Relaxed structures: PbCl2

Films of PbCl2 with (110) faces were cut to different thicknesses. Each has the bulk's composition, and bare surfaces. The in-plane lattice was held at the bulk's, and all atoms relaxed.

PbCl2 (Pnma), relaxed in PBEsol (VASP):
{"group": "Pnma", "cell": {"a": 7.671, "b": 4.091, "c": 9.963}, "sites": [["Cl", "4c", 0.0115, 0.25, 0.6936], ["Cl", "4c", 0.172, 0.75, 0.9493], ["Pb", "4c", 0.1763, 0.25, 0.159]]}

The (110) surface of PbCl2 (Pnma), 3.6 Å film, relaxed in PBEsol (VASP):
12
Lattice="8.6942 0 0 0 9.9633 0 0 0 16.0778" pbc="T T F"
Cl 6.414 4.2 6.406
Cl 5.732 7.907 6.512
Pb 3.022 8.747 6.794
Cl 0.283 9.604 7.214
Pb 7.614 6.387 7.538
Cl 1.589 3.302 8.032
Cl 2.262 6.662 8.045
Pb 4.93 3.577 8.54
Cl 3.567 0.359 8.863
Pb 0.829 1.216 9.284
Cl 6.813 2.057 9.566
Cl 6.131 5.763 9.672

The (110) surface of PbCl2 (Pnma), 5.4 Å film, relaxed in PBEsol (VASP):
18
Lattice="8.6942 0 0 0 9.9633 0 0 0 17.8828" pbc="T T F"
Cl 0.855 7.01 5.826
Cl 5.011 5.525 6.149
Pb 3.441 7.863 6.302
Cl 6.21 8.694 6.812
Pb 7.708 6.583 7.778
Cl 3.191 0.306 7.911
Cl 0.962 3.556 8.295
Pb 3.836 4.313 8.408
Cl 3.074 6.931 8.797
Cl 6.086 1.949 9.086
Pb 5.324 9.295 9.475
Cl 8.199 8.538 9.588
Cl 5.97 5.288 9.972
Pb 1.452 1.601 10.105
Cl 2.951 3.712 11.071
Pb 5.72 2.881 11.58
Cl 4.15 0.543 11.733
Cl 8.305 2.028 12.057

The (110) surface of PbCl2 (Pnma), 7.2 Å film, relaxed in PBEsol (VASP):
24
Lattice="8.6942 0 0 0 9.9633 0 0 0 19.6878" pbc="T T F"
Cl 6.333 4.587 6.324
Pb 2.905 8.488 6.822
Cl 1.834 3.27 7.158
Cl 5.684 8.167 7.338
Cl 0.393 9.442 7.287
Pb 7.611 6.448 8.017
Pb 4.63 3.393 8.074
Cl 3.628 0.518 8.396
Cl 2.511 6.877 8.862
Pb 0.966 1.619 9.102
Cl 6.753 1.943 9.236
Cl 5.606 5.477 9.686
Cl 0.17 4.486 10.002
Cl 7.717 8.02 10.452
Pb 4.81 8.344 10.586
Cl 3.265 3.086 10.826
Cl 2.148 9.445 11.292
Pb 1.146 6.571 11.614
Pb 6.859 3.515 11.671
Cl 5.383 0.522 12.401
Cl 0.092 1.797 12.35
Cl 3.943 6.693 12.53
Pb 2.871 1.475 12.866
Cl 8.137 5.377 13.364

The (110) surface of PbCl2 (Pnma), 7.2 Å film, relaxed in r2SCAN (VASP):
24
Lattice="8.862 0 0 0 10.0018 0 0 0 19.6878" pbc="T T F"
Cl 6.44 4.543 6.304
Pb 2.997 8.482 6.767
Cl 1.794 3.257 7.117
Cl 5.819 8.191 7.247
Cl 0.435 9.45 7.183
Pb 7.729 6.464 7.962
Pb 4.713 3.413 8.089
Cl 3.652 0.502 8.353
Cl 2.592 6.889 8.824
Pb 0.947 1.579 9.009
Cl 6.824 1.947 9.242
Cl 5.737 5.509 9.669
Cl 0.151 4.493 10.019
Cl 7.925 8.055 10.446
Pb 4.941 8.423 10.678
Cl 3.295 3.113 10.864
Cl 2.235 9.5 11.335
Pb 1.174 6.589 11.599
Pb 7.021 3.538 11.726
Cl 0.068 1.811 12.441
Cl 5.452 0.552 12.505
Cl 4.094 6.745 12.571
Pb 2.891 1.52 12.921
Cl 8.309 5.459 13.384
